Relaxed structures: TiMoS2Se2

One point defect at a time was put into TiMoS2Se2: Se-on-S antisite; S-on-Mo antisite; O interstitial. The perfect cell has 24 atoms. Its lattice was held, and the atoms relaxed.

TiMoS2Se2 (P-6m2), relaxed in PBE+D3(BJ) (VASP):
{"group": "P-6m2", "cell": {"a": 3.293, "c": 12.069}, "sites": [["Mo", "1f", "2/3", "1/3", 0.5], ["S", "2i", "2/3", "1/3", 0.1245], ["Se", "2h", "1/3", "2/3", 0.3619], ["Ti", "1c", "1/3", "2/3", 0]]}

A neutral Se-on-S antisite in TiMoS2Se2 (P-6m2), 24-atom cell, relaxed in PBE+D3(BJ) (VASP):
{"group": "P3m1", "cell": {"a": 6.586, "c": 12.069}, "sites": [["Mo", "1a", 0, 0, 0.5006], ["Mo", "3d", 0.0003, 0.5001, 0.5011], ["S", "1a", 0, 0, 0.8761], ["S", "3d", 0.0019, 0.5009, 0.8734], ["S", "3d", 0.5006, 0.0012, 0.1228], ["Se", "1a", 0, 0, 0.1346], ["Se", "1b", "1/3", "2/3", 0.3627], ["Se", "1b", "1/3", "2/3", 0.6392], ["Se", "3d", 0.3329, 0.1664, 0.6389], ["Se", "3d", 0.3341, 0.1671, 0.363], ["Ti", "1b", "1/3", "2/3", 0.0019], ["Ti", "3d", 0.337, 0.1685, 0.9957]]}

A neutral S-on-Mo antisite in TiMoS2Se2 (P-6m2), 24-atom cell, relaxed in PBE+D3(BJ) (VASP):
{"group": "Amm2", "cell": {"a": 12.069, "b": 6.586, "c": 11.408}, "sites": [["Mo", "2b", 0.5, 0, 0.3288], ["Mo", "4e", 0.5, 0.2422, 0.5792], ["S", "2b", 0.5, 0, 0.9102], ["S", "4c", 0.1245, 0, 0.8351], ["S", "4c", 0.1246, 0, 0.3352], ["S", "8f", 0.1247, 0.25, 0.5853], ["Se", "4c", 0.3616, 0, 0.1632], ["Se", "4c", 0.364, 0, 0.6641], ["Se", "8f", 0.3574, 0.2357, 0.4135], ["Ti", "2a", 0, 0, 0.168], ["Ti", "2a", 0, 0, 0.6687], ["Ti", "4d", 0, 0.2494, 0.9189]]}

A neutral O interstitial in TiMoS2Se2 (P-6m2), 24-atom cell, relaxed in PBE+D3(BJ) (VASP):
25
Lattice="6.5864 0 0 -3.2932 5.704 0 0 0 12.0687" pbc="T T T"
Ti 0.044 1.838 0.136
Ti 1.668 4.703 0.415
S 3.552 3.615 1.535
S 1.693 0.885 1.553
S 5.054 0.942 1.619
S 0.032 3.65 1.619
Se 3.32 1.851 4.342
Se -1.623 4.697 4.342
Se 0.022 1.85 4.354
Se 1.67 4.701 4.357
Mo 1.679 0.893 5.997
Mo 4.956 0.898 6.016
Mo 0.02 3.757 6.016
Mo 3.312 3.753 6.013
Se 0.043 1.838 7.644
Se 3.301 1.853 7.676
Se -1.634 4.713 7.676
Se 1.66 4.707 7.693
S 5.063 1.558 10.337
S -0.498 3.335 10.337
S 1.501 0.996 10.544
S 3.035 3.913 10.727
O 0.335 5.472 11.465
Ti 3.311 1.748 12.003
Ti -1.539 4.757 12.003
